Relaxed structures: K2BC3N3

In K2BC3N3, one N atom in 12 (4-fold site) was replaced by S, As or Se. All runs used one cell of 36 atoms, in which the atoms and the lattice relaxed.

S substituting for N (4-fold site) in K2BC3N3 (Fdd2), 1 in 12, spin-polarized, relaxed in HSE06:
36
Lattice="-5.5131 6.8125 -0.006 -5.4693 -6.7781 0.0427 -0.0314 -0.0335 9.1457" pbc="T T T"
N -0.105 0.094 0.018
K -6.415 -3.893 0.175
N -7.425 -1.174 0.489
N -3.62 1.402 0.613
C -2.783 -3.353 1.148
C -6.593 -0.65 1.125
C -4.471 0.842 1.191
B -5.535 0.066 1.927
K -1.959 -0.53 2.243
K -9.164 0.721 2.202
N -2.834 -3.322 2.32
S -4.767 4.603 2.685
N -6.213 -4.703 2.916
C -5.528 0.009 3.427
C -7.038 -4.209 3.571
C -3.776 3.982 3.803
B -8.128 -3.522 4.4
K -4.449 -2.76 4.621
N -5.514 -0.029 4.602
K -6.521 2.769 4.59
N -1.99 -1.308 5.211
N -9.083 1.315 5.185
C -1.107 -0.765 5.757
C -9.927 0.747 5.767
C -8.028 -3.581 5.92
B -10.989 -0.005 6.529
K -7.326 -0.615 6.775
K -3.758 0.515 6.938
N -8.031 -3.565 7.084
N -4.708 -2.123 7.457
N -6.376 2.068 7.468
C -5.543 -6.743 8.034
C -3.856 -2.685 8.03
C -7.225 2.632 8.047
B -2.783 -3.422 8.793
K -4.578 4.051 8.791

S substituting for N (4-fold site) in K2BC3N3 (Fdd2), 1 in 12, spin-polarized, relaxed in PBEsol:
36
Lattice="-5.4209 6.6956 0 -5.3768 -6.6607 0.0453 -0.0382 -0.0308 9.0767" pbc="T T T"
N -0.117 0.072 0.062
K -6.314 -3.833 0.176
N -7.366 -1.173 0.475
N -3.53 1.426 0.605
C -6.517 -0.644 1.107
C -2.72 -3.283 1.152
C -4.397 0.856 1.174
B -5.459 0.074 1.904
K -8.999 0.727 2.194
N -2.759 -3.242 2.337
K -1.955 -0.488 2.256
S -4.729 4.537 2.657
N -6.042 -4.631 2.861
C -5.445 0.016 3.405
C -6.879 -4.147 3.535
C -3.723 3.906 3.754
B -7.972 -3.479 4.36
K -4.393 -2.713 4.59
N -5.423 -0.022 4.591
K -6.413 2.727 4.589
N -8.886 1.312 5.143
N -1.997 -1.299 5.16
C -1.106 -0.754 5.716
C -9.741 0.748 5.738
C -7.89 -3.534 5.877
B -10.807 0.005 6.5
K -7.202 -0.634 6.725
K -3.707 0.514 6.89
N -7.912 -3.503 7.054
N -4.685 -2.075 7.392
N -6.233 1.991 7.412
C -3.818 -2.639 7.967
C -0.082 0.033 7.955
C -7.093 2.563 7.992
B -2.741 -3.369 8.728
K -4.505 3.994 8.723

S substituting for N (4-fold site) in K2BC3N3 (Fdd2), 1 in 12, spin-polarized, relaxed in r2SCAN:
36
Lattice="-5.4417 6.7158 -0.0021 -5.4016 -6.6843 0.0591 -0.0481 -0.0417 9.0912" pbc="T T T"
N -0.119 0.086 0.037
K -6.313 -3.823 0.221
N -7.388 -1.149 0.48
N -3.542 1.429 0.622
C -6.538 -0.629 1.105
C -2.748 -3.305 1.151
C -4.409 0.863 1.18
B -5.476 0.08 1.905
K -9.034 0.704 2.218
N -2.806 -3.27 2.328
K -1.969 -0.509 2.261
S -4.743 4.525 2.671
N -6.085 -4.67 2.913
C -5.467 0.015 3.405
C -6.925 -4.185 3.566
C -3.736 3.908 3.777
B -8.014 -3.504 4.391
K -4.438 -2.738 4.609
N -5.451 -0.028 4.585
K -6.458 2.725 4.601
N -2.02 -1.299 5.175
N -8.94 1.289 5.162
C -1.128 -0.757 5.718
C -9.799 0.735 5.747
C -7.912 -3.559 5.908
B -10.869 -0.003 6.508
K -7.248 -0.638 6.738
K -3.714 0.503 6.918
N -7.92 -3.533 7.077
N -4.71 -2.102 7.417
N -6.267 2.005 7.433
C -5.499 -6.649 8.011
C -3.84 -2.66 7.98
C -7.127 2.569 8.005
B -2.76 -3.387 8.741
K -4.527 4.004 8.73

As substituting for N (4-fold site) in K2BC3N3 (Fdd2), 1 in 12, relaxed in HSE06:
36
Lattice="-5.5565 6.9886 -0.1137 -5.4181 -6.8766 0.0582 0.0452 -0.116 9.0934" pbc="T T T"
K -6.422 -3.991 0.076
N -0.073 -0.01 0.052
N -7.441 -1.213 0.373
N -3.664 1.452 0.593
C -6.624 -0.672 1.013
C -2.705 -3.303 1.137
C -4.526 0.868 1.13
B -5.597 0.071 1.832
K -9.051 0.988 1.896
K -1.984 -0.429 2.228
N -2.69 -3.241 2.31
N -5.977 -4.833 2.835
As -4.673 5.014 2.997
C -5.577 -0.016 3.331
C -6.799 -4.374 3.525
C -3.475 4.011 3.645
B -7.875 -3.704 4.348
N -5.541 -0.066 4.505
K -6.544 2.76 4.529
K -4.393 -2.78 4.559
N -9.075 1.499 5.117
N -1.949 -1.285 5.176
C -1.068 -0.744 5.727
C -9.902 0.892 5.68
C -2.513 3.098 5.795
B -5.382 -6.911 6.53
K -7.432 -0.744 6.556
K -3.822 0.46 6.851
N -2.662 3.139 6.954
N -4.619 -2.247 7.385
N -6.379 2.007 7.365
C -7.211 2.627 7.909
C -3.77 -2.807 7.965
C 0.014 -0.075 7.973
B -2.699 -3.54 8.736
K -4.57 4.012 8.837

As substituting for N (4-fold site) in K2BC3N3 (Fdd2), 1 in 12, relaxed in PBEsol:
36
Lattice="-5.4535 6.8749 -0.1124 -5.3333 -6.7771 0.0712 0.033 -0.1233 8.9931" pbc="T T T"
K -6.323 -3.969 0.064
N -0.064 -0.044 0.098
N -7.371 -1.249 0.366
N -3.556 1.449 0.59
C -6.533 -0.698 0.994
C -2.64 -3.23 1.129
C -4.437 0.854 1.111
B -5.507 0.052 1.803
K -8.853 0.987 1.867
K -1.965 -0.388 2.245
N -2.586 -3.17 2.312
N -5.819 -4.754 2.778
As -4.626 5.029 3.01
C -5.49 -0.027 3.303
C -6.665 -4.315 3.476
C -3.429 3.976 3.599
B -7.75 -3.673 4.299
K -4.33 -2.747 4.496
N -5.451 -0.072 4.488
K -6.4 2.726 4.507
N -1.962 -1.287 5.119
N -8.878 1.493 5.053
C -9.713 0.884 5.627
C -1.066 -0.736 5.666
C -2.496 3.016 5.728
B -5.296 -6.801 6.478
K -7.31 -0.801 6.486
K -3.775 0.426 6.789
N -2.678 3.064 6.895
N -4.638 -2.226 7.287
N -6.254 1.901 7.286
C -7.096 2.542 7.815
C -3.766 -2.779 7.865
C -5.314 -6.87 7.978
B -2.682 -3.496 8.63
K -4.506 3.923 8.799

As substituting for N (4-fold site) in K2BC3N3 (Fdd2), 1 in 12, relaxed in r2SCAN:
36
Lattice="-5.4752 6.8815 -0.093 -5.3664 -6.7926 0.0797 0.0098 -0.116 9.0283" pbc="T T T"
K -6.358 -3.937 0.132
N -0.101 0.003 0.084
N -7.405 -1.205 0.376
N -3.584 1.463 0.611
C -6.564 -0.673 1.002
C -2.675 -3.238 1.125
C -4.459 0.869 1.126
B -5.529 0.061 1.816
K -8.902 0.97 1.914
N -2.641 -3.18 2.303
K -1.991 -0.395 2.276
N -5.856 -4.783 2.846
As -4.622 4.963 2.981
C -5.514 -0.022 3.316
C -6.702 -4.353 3.535
C -3.439 3.937 3.621
B -7.796 -3.712 4.349
K -4.371 -2.76 4.526
N -5.477 -0.067 4.495
K -6.452 2.725 4.547
N -8.943 1.451 5.105
N -1.973 -1.299 5.155
C -1.088 -0.742 5.696
C -9.783 0.864 5.679
C -2.503 3.014 5.772
B -5.354 -6.813 6.514
K -7.35 -0.795 6.524
K -3.787 0.423 6.846
N -2.68 3.078 6.931
N -4.69 -2.24 7.329
N -6.31 1.925 7.343
C -3.814 -2.783 7.895
C -7.154 2.557 7.867
C -5.393 -6.848 8.015
B -2.723 -3.49 8.66
K -4.573 3.967 8.781

Se substituting for N (4-fold site) in K2BC3N3 (Fdd2), 1 in 12, spin-polarized, relaxed in HSE06:
36
Lattice="-5.5359 6.8363 -0.0226 -5.4939 -6.8033 0.0603 -0.0322 -0.0566 9.1858" pbc="T T T"
N -0.117 0.118 0.003
K -6.43 -3.875 0.241
N -7.453 -1.146 0.446
N -3.658 1.402 0.61
C -2.818 -3.34 1.147
C -6.63 -0.633 1.103
C -4.51 0.848 1.19
B -5.579 0.074 1.923
K -2.001 -0.507 2.248
K -9.19 0.764 2.164
N -2.882 -3.301 2.319
Se -4.773 4.588 2.654
N -6.218 -4.733 2.951
C -5.573 0.002 3.422
C -7.031 -4.261 3.635
C -3.747 3.935 3.935
B -8.107 -3.601 4.502
K -4.456 -2.762 4.648
N -5.556 -0.047 4.597
K -6.589 2.744 4.624
N -9.141 1.313 5.205
N -2 -1.317 5.251
C -1.11 -0.779 5.79
C -9.976 0.736 5.791
C -7.989 -3.679 6.019
B -11.029 -0.028 6.556
K -7.372 -0.644 6.77
K -3.785 0.479 6.982
N -7.997 -3.664 7.182
N -4.727 -2.155 7.476
N -6.43 2.056 7.496
C -5.571 -6.773 8.078
C -3.879 -2.715 8.059
C -7.275 2.624 8.076
K -4.603 4.053 8.712
B -2.81 -3.446 8.833

Se substituting for N (4-fold site) in K2BC3N3 (Fdd2), 1 in 12, spin-polarized, relaxed in PBEsol:
36
Lattice="-5.4321 6.7176 -0.0153 -5.3907 -6.685 0.0718 -0.0474 -0.0587 9.1199" pbc="T T T"
N -0.128 0.086 0.048
K -6.307 -3.818 0.258
N -7.383 -1.15 0.442
N -3.565 1.441 0.597
C -6.541 -0.626 1.09
C -2.757 -3.278 1.161
C -4.429 0.872 1.171
B -5.49 0.087 1.901
K -9.011 0.754 2.18
N -2.818 -3.233 2.345
K -2.006 -0.476 2.256
Se -4.73 4.5 2.615
N -6.051 -4.675 2.908
C -5.476 0.012 3.401
C -6.873 -4.207 3.608
C -3.708 3.857 3.9
B -7.946 -3.559 4.473
K -4.405 -2.723 4.629
N -5.454 -0.04 4.587
K -6.471 2.701 4.634
N -2.011 -1.318 5.198
N -8.933 1.303 5.174
C -1.114 -0.776 5.749
C -9.778 0.73 5.774
C -7.83 -3.625 5.985
B -10.834 -0.023 6.541
K -7.229 -0.666 6.732
K -3.727 0.491 6.928
N -7.846 -3.594 7.162
N -4.694 -2.09 7.425
N -6.277 1.98 7.447
C -3.836 -2.66 8.009
C -7.132 2.555 8.032
C -5.484 -6.667 8.056
K -4.512 3.993 8.641
B -2.768 -3.394 8.781

Se substituting for N (4-fold site) in K2BC3N3 (Fdd2), 1 in 12, spin-polarized, relaxed in r2SCAN:
36
Lattice="-5.4515 6.7413 -0.0184 -5.4152 -6.7128 0.0884 -0.059 -0.0723 9.1355" pbc="T T T"
N -0.132 0.109 0.021
K -6.307 -3.804 0.309
N -7.406 -1.12 0.436
N -3.572 1.438 0.618
C -6.563 -0.611 1.081
C -2.783 -3.296 1.155
C -4.438 0.873 1.177
B -5.506 0.086 1.898
K -9.042 0.743 2.193
N -2.859 -3.255 2.331
K -2.014 -0.495 2.269
Se -4.73 4.506 2.643
N -6.09 -4.715 2.966
C -5.5 0.005 3.399
C -6.915 -4.252 3.653
C -3.708 3.862 3.931
B -7.984 -3.594 4.52
K -4.446 -2.748 4.644
N -5.484 -0.048 4.578
K -6.515 2.7 4.643
N -2.033 -1.318 5.216
N -8.987 1.281 5.189
C -1.136 -0.777 5.752
C -9.835 0.72 5.782
C -7.857 -3.666 6.032
B -10.895 -0.029 6.55
K -7.282 -0.682 6.736
K -3.74 0.467 6.966
N -7.867 -3.638 7.2
N -4.726 -2.133 7.446
N -6.313 1.982 7.47
C -3.863 -2.693 8.018
C -7.168 2.552 8.046
C -5.525 -6.687 8.069
K -4.541 4.004 8.661
B -2.79 -3.42 8.791
